Crystal record: In3Hg5O4 (Cm)

In3Hg5O4 was derived from In3Cu5O4 (Cm; itself made from Cu2O by substitution) by replacing Cu by Hg.

How was it computed?
Structure relaxed by PBEsol in a DFT program.

Computing times, on virtual CPUs of a shared Intel Xeon (Granite Rapids) server
Method | k-points | One run
PBEsol | 7×7×3 | 3.4 min on 2 CPUs
r2SCAN | 7×7×3 | 4.4 min on 1 CPU
One run is the wall time to compute the 12-atom cell from scratch, at fixed geometry with those k-points, plus any analysis of its bands, orbitals and charges, which differs between methods.

An atom moved by 1.8 Å as the cell relaxed, so its bonds may not be those that it was built with. The cell's proportions changed by 37% as it relaxed. A machine-learned potential finds that this structure, once disturbed, distorts and gains at least 25 meV per atom. The density of states is a broadened average over interpolated bands, and can be 20% or more from the value at the Fermi level itself.

Where are the atoms?
The crystal is monoclinic, Cm (No. 8), with a = 6.193 Å, b = 7.626 Å, c = 11.195 Å, β = 105.7°. Its sites are O 2a (0.550, 0, 0.2228), 2a (0.921, 0, 0.0267), 2a (0.265, 0, 0.7222), 2a (0.678, 0, 0.5003); Hg 4b (0.176, 0.272, 0.3712), 2a (0.162, 0, 0.2128), 2a (0.890, 0, 0.7023), 2a (0.397, 0, 0.5737); In 2a (0.596, 0, 0.0511), 4b (0.345, 0.248, 0.8728).

What does the calculation predict?
Method | Formation energy (eV/atom) | Volume per atom (Å³) | Density of states within 0.4 eV of E_F (states/eV per atom)
PBEsol | −0.267 | 21.21 | 0.26

It has no band gap in PBEsol. The machine-learned potential MACE-MPA-0 has no result, as it relaxes the crystal to another structure.